Relaxed structures: K2MgHfO4

A uniaxial stress strained K2MgHfO4 along [001]. Positive strain is tensile. Indices refer to the conventional cell of the ordered crystal (C2/m). On the hexagonal axes of the simpler crystal in which Mg and Hf aren't told apart, [001] is of the type <10-10>. The atoms and the rest of the lattice relaxed, so that the only stress is the imposed one.

K2MgHfO4 (C2/m), relaxed in PBEsol (VASP):
{"group": "C2/m", "cell": {"a": 12.233, "b": 3.194, "c": 5.533, "beta": 98.44}, "sites": [["Hf", "2c", 0, 0, 0.5], ["K", "4i", 0.2476, 0, 0.239], ["Mg", "2b", 0, 0.5, 0], ["O", "4i", 0.0872, 0, 0.8505], ["O", "4i", 0.0919, 0.5, 0.3795]]}

K2MgHfO4 (C2/m), -2% uniaxial strain along [001], relaxed in PBEsol (VASP):
{"group": "C2/m", "cell": {"a": 12.266, "b": 3.21, "c": 5.422, "beta": 98.01}, "sites": [["Hf", "2c", 0, 0, 0.5], ["K", "4i", 0.2481, 0, 0.2403], ["Mg", "2b", 0, 0.5, 0], ["O", "4i", 0.0885, 0, 0.8519], ["O", "4i", 0.091, 0.5, 0.3754]]}

K2MgHfO4 (C2/m), -1% uniaxial strain along [001], relaxed in PBEsol (VASP):
{"group": "C2/m", "cell": {"a": 12.251, "b": 3.202, "c": 5.477, "beta": 98.25}, "sites": [["Hf", "2c", 0, 0, 0.5], ["K", "4i", 0.2479, 0, 0.2396], ["Mg", "2b", 0, 0.5, 0], ["O", "4i", 0.0879, 0, 0.8512], ["O", "4i", 0.0914, 0.5, 0.3773]]}

K2MgHfO4 (C2/m), +1% uniaxial strain along [001], relaxed in PBEsol (VASP):
{"group": "C2/m", "cell": {"a": 12.215, "b": 3.187, "c": 5.588, "beta": 98.59}, "sites": [["Hf", "2c", 0, 0, 0.5], ["K", "4i", 0.2474, 0, 0.2384], ["Mg", "2b", 0, 0.5, 0], ["O", "4i", 0.0865, 0, 0.8498], ["O", "4i", 0.0925, 0.5, 0.3817]]}

K2MgHfO4 (C2/m), +2% uniaxial strain along [001], relaxed in PBEsol (VASP):
{"group": "C2/m", "cell": {"a": 12.194, "b": 3.18, "c": 5.643, "beta": 98.71}, "sites": [["Hf", "2c", 0, 0, 0.5], ["K", "4i", 0.2472, 0, 0.2378], ["Mg", "2b", 0, 0.5, 0], ["O", "4i", 0.0857, 0, 0.849], ["O", "4i", 0.0931, 0.5, 0.3842]]}

K2MgHfO4 (C2/m), +2% uniaxial strain along [001], other dimensions held, relaxed in PBEsol (VASP):
{"group": "C2/m", "cell": {"a": 12.239, "b": 3.194, "c": 5.643, "beta": 98.6}, "sites": [["Hf", "2c", 0, 0, 0.5], ["K", "4i", 0.2474, 0, 0.2382], ["Mg", "2b", 0, 0.5, 0], ["O", "4i", 0.0856, 0, 0.8485], ["O", "4i", 0.0926, 0.5, 0.3839]]}
